Computed properties of UCoSb (F-43m)

UCoSb was built from URhSb (F-43m) by replacing Rh by Co.

Structure relaxed by PBEsol in our DFT code. Also run on that structure: r2SCAN+SOC (VASP).

Computing times, on virtual CPUs of a shared Intel Xeon server
Method | k-points | One run
PBEsol (our DFT code) | 10×10×10 | 1.8 min on 1 CPU
r2SCAN+SOC (VASP) | 10×10×10 | not given
r2SCAN (VASP) | 10×10×10 | not given
One run is the wall time to compute the 3-atom cell from scratch, at fixed geometry with those k-points, plus any analysis of its bands, orbitals and charges, which differs between methods.

In compounds of U, Np and Pu the orbital moment opposes the spin and is usually the larger, so a spin moment doesn't compare with a measured moment. Several 5f metals to which DFT gives moments, such as δ-Pu and UAl2, really have no magnetic order. Spin-orbit coupling is strong in a 5f shell, and a method leaves it out unless its name or settings say otherwise. PBEsol: Without a Hubbard U, the 5f levels lie too near the Fermi level, and PBEsol's volumes for magnetic 5f compounds are typically 4 to 5% below the measured ones. r2SCAN+SOC: A partly filled 5f shell can settle in one of several states, which need not be the lowest, nor the same in every cell. Bulk UCoSb was computed with parallel spins. At its relaxed geometry under PBEsol, the lower of two antiparallel starts ends about 40 meV per magnetic atom higher, and no other order was tried.

The crystal is cubic (F-43m). Its primitive cell in JSON:
{"lattice_angstrom": [[0.0, 3.1163, 3.1163], [3.1163, 0.0, 3.1163], [3.1163, 3.1163, 0.0]], "species": ["Co", "Sb", "U"], "fractional": [[0.25, 0.25, 0.25], [0.0, 0.0, 0.0], [0.5, 0.5, 0.5]]}

Property | Method and value
Formation energy (eV/atom) | PBEsol gives −0.231
Spin moment per atom (μB) | PBEsol gives 0.66, r2SCAN+SOC gives 0.63
Volume per atom (Å³) | PBEsol gives 20.18
Bulk modulus (GPa) | PBEsol gives 133

It has no band gap in PBEsol, and the states at the Fermi level are mainly U f. In VASP, PBEsol gives a bulk modulus of 145 GPa. The machine-learned potential MACE-MPA-0 disagrees on the formation energy, giving −0.352 eV/atom. The hybrid HSE06 in our DFT code has no result, as its electronic state failed the program's own checks. The hybrid HSE06 in the program VASP has no result, as it failed a test of convergence.

At 0 K, PBEsol finds no imaginary vibration at the zone centre.